Relaxed structures: BaCa3Se4

One point defect at a time was put into BaCa3Se4: Se vacancy (next to 3 Ba and 3 Ca); Ca interstitial. The perfect cell has 48 atoms. Its lattice was held, and the atoms relaxed.

BaCa3Se4 (P63/mmc), relaxed in r2SCAN (VASP):
{"group": "P6_3/mmc", "cell": {"a": 4.294, "c": 28.567}, "sites": [["Ba", "2d", "1/3", "2/3", 0.75], ["Ca", "2a", 0, 0, 0], ["Ca", "4f", "1/3", "2/3", 0.1182], ["Se", "4e", 0, 0, 0.177], ["Se", "4f", "1/3", "2/3", 0.5591]]}

BaCa3Se4 (P63/mmc), relaxed in PBEsol (Quantum ESPRESSO):
{"group": "P6_3/mmc", "cell": {"a": 4.241, "c": 28.174}, "sites": [["Ba", "2c", "1/3", "2/3", 0.25], ["Ca", "2a", 0, 0, 0], ["Ca", "4f", "1/3", "2/3", 0.6181], ["Se", "4e", 0, 0, 0.1768], ["Se", "4f", "1/3", "2/3", 0.0591]]}

A neutral Se vacancy (next to 3 Ba and 3 Ca) in BaCa3Se4 (P63/mmc), 48-atom cell, relaxed in r2SCAN (VASP):
{"group": "P31m", "cell": {"a": 7.438, "c": 28.567}, "sites": [["Ba", "3c", 0, 0.332, 0.2498], ["Ba", "3c", 0, 0.6667, 0.7499], ["Ca", "1a", 0, 0, 0.0003], ["Ca", "1a", 0, 0, 0.4996], ["Ca", "2b", "1/3", "2/3", 0.0002], ["Ca", "2b", "1/3", "2/3", 0.4997], ["Ca", "3c", 0, 0.3333, 0.618], ["Ca", "3c", 0, 0.3333, 0.8818], ["Ca", "3c", 0, 0.6663, 0.1185], ["Ca", "3c", 0, 0.6666, 0.3813], ["Se", "1a", 0, 0, 0.3228], ["Se", "1a", 0, 0, 0.6771], ["Se", "1a", 0, 0, 0.8233], ["Se", "2b", "1/3", "2/3", 0.1765], ["Se", "2b", "1/3", "2/3", 0.3225], ["Se", "2b", "1/3", "2/3", 0.6771], ["Se", "2b", "1/3", "2/3", 0.8233], ["Se", "3c", 0, 0.3327, 0.0599], ["Se", "3c", 0, 0.3335, 0.4407], ["Se", "3c", 0, 0.6666, 0.9413], ["Se", "3c", 0, 0.6667, 0.5591]]}

A neutral Se vacancy (next to 3 Ba and 3 Ca) in BaCa3Se4 (P63/mmc), 48-atom cell, relaxed in PBEsol (Quantum ESPRESSO):
{"group": "P31m", "cell": {"a": 7.345, "c": 28.174}, "sites": [["Ba", "3c", 0, 0.3321, 0.2501], ["Ba", "3c", 0, 0.6667, 0.7499], ["Ca", "1a", 0, 0, 0.0003], ["Ca", "1a", 0, 0, 0.4995], ["Ca", "2b", "1/3", "2/3", 0.0002], ["Ca", "2b", "1/3", "2/3", 0.4996], ["Ca", "3c", 0, 0.3333, 0.6179], ["Ca", "3c", 0, 0.3333, 0.8819], ["Ca", "3c", 0, 0.6651, 0.1182], ["Ca", "3c", 0, 0.6668, 0.3814], ["Se", "1a", 0, 0, 0.3231], ["Se", "1a", 0, 0, 0.6769], ["Se", "1a", 0, 0, 0.8235], ["Se", "2b", "1/3", "2/3", 0.1763], ["Se", "2b", "1/3", "2/3", 0.3225], ["Se", "2b", "1/3", "2/3", 0.6769], ["Se", "2b", "1/3", "2/3", 0.8235], ["Se", "3c", 0, 0.3329, 0.06], ["Se", "3c", 0, 0.3336, 0.4406], ["Se", "3c", 0, 0.6666, 0.9415], ["Se", "3c", 0, 0.6667, 0.559]]}

A neutral Ca interstitial in BaCa3Se4 (P63/mmc), 48-atom cell, spin-polarized, relaxed in r2SCAN (VASP):
{"group": "P-62m", "cell": {"a": 7.438, "c": 28.567}, "sites": [["Ba", "1b", 0, 0, 0.5], ["Ba", "2d", "1/3", "2/3", 0.5], ["Ba", "3f", 0, 0.5948, 0], ["Ca", "1a", 0, 0, 0], ["Ca", "2e", 0, 0, 0.1378], ["Ca", "4h", "1/3", "2/3", 0.1307], ["Ca", "6i", 0, 0.3339, 0.2508], ["Ca", "6i", 0, 0.6668, 0.3687], ["Se", "2e", 0, 0, 0.3089], ["Se", "4h", "1/3", "2/3", 0.3095], ["Se", "6i", 0, 0.3007, 0.0738], ["Se", "6i", 0, 0.3332, 0.4269], ["Se", "6i", 0, 0.6605, 0.1912]]}

A neutral Ca interstitial in BaCa3Se4 (P63/mmc), 48-atom cell, spin-polarized, relaxed in PBEsol (Quantum ESPRESSO) (doubtful):
{"group": "P-62m", "cell": {"a": 7.345, "c": 28.174}, "sites": [["Ba", "1b", 0, 0, 0.5], ["Ba", "2d", "1/3", "2/3", 0.5], ["Ba", "3f", 0, 0.5911, 0], ["Ca", "1a", 0, 0, 0], ["Ca", "2e", 0, 0, 0.1386], ["Ca", "4h", "1/3", "2/3", 0.1307], ["Ca", "6i", 0, 0.3339, 0.2508], ["Ca", "6i", 0, 0.6665, 0.3685], ["Se", "2e", 0, 0, 0.309], ["Se", "4h", "1/3", "2/3", 0.3094], ["Se", "6i", 0, 0.2993, 0.0739], ["Se", "6i", 0, 0.3332, 0.4268], ["Se", "6i", 0, 0.6599, 0.1913]]}
